Relaxed structures: MgO

Films of MgO with (001) faces were cut to different thicknesses. Each has the bulk's composition, and bare surfaces. The in-plane lattice was held at the bulk's, and all atoms relaxed.

The (001) surface of MgO (Fm-3m), 12.8 Å film, relaxed in PBE (Quantum ESPRESSO):
12
Lattice="3.0094 0 0 0 3.0094 0 0 0 23.6345" pbc="T T F"
O 0 0 6.472
Mg 1.505 1.505 6.521
Mg 0 0 8.62
O 1.505 1.505 8.628
O 0 0 10.752
Mg 1.505 1.505 10.754
Mg 0 0 12.881
O 1.505 1.505 12.882
O 0 0 15.006
Mg 1.505 1.505 15.014
Mg 0 0 17.114
O 1.505 1.505 17.163
